Relaxed structures: NiMoP2

A uniaxial stress strained NiMoP2 along [0001]. Positive strain is tensile. Indices refer to the conventional cell of the ordered crystal (P63/mmc). The atoms and the rest of the lattice relaxed, so that the only stress is the imposed one.

NiMoP2 (P63/mmc), relaxed in PBE:
{"group": "P6_3/mmc", "cell": {"a": 3.35, "c": 11.17}, "sites": [["Mo", "2b", 0, 0, 0.25], ["Ni", "2a", 0, 0, 0], ["P", "4f", "1/3", "2/3", 0.1126]]}

NiMoP2 (P63/mmc), -1.2% uniaxial strain along [0001], relaxed in PBE:
{"group": "P6_3/mmc", "cell": {"a": 3.363, "c": 11.035}, "sites": [["Mo", "2b", 0, 0, 0.25], ["Ni", "2a", 0, 0, 0], ["P", "4f", "1/3", "2/3", 0.112]]}

NiMoP2 (P63/mmc), +1.2% uniaxial strain along [0001], relaxed in PBE:
{"group": "P6_3/mmc", "cell": {"a": 3.337, "c": 11.303}, "sites": [["Mo", "2b", 0, 0, 0.25], ["Ni", "2a", 0, 0, 0], ["P", "4f", "1/3", "2/3", 0.113]]}

NiMoP2 (P63/mmc), +2.4% uniaxial strain along [0001], relaxed in PBE:
{"group": "P6_3/mmc", "cell": {"a": 3.324, "c": 11.437}, "sites": [["Mo", "2b", 0, 0, 0.25], ["Ni", "2a", 0, 0, 0], ["P", "4f", "1/3", "2/3", 0.1135]]}

NiMoP2 (P63/mmc), +2.4% uniaxial strain along [0001], other dimensions held, relaxed in PBE:
{"group": "P6_3/mmc", "cell": {"a": 3.35, "c": 11.437}, "sites": [["Mo", "2b", 0, 0, 0.25], ["Ni", "2a", 0, 0, 0], ["P", "4f", "1/3", "2/3", 0.1138]]}
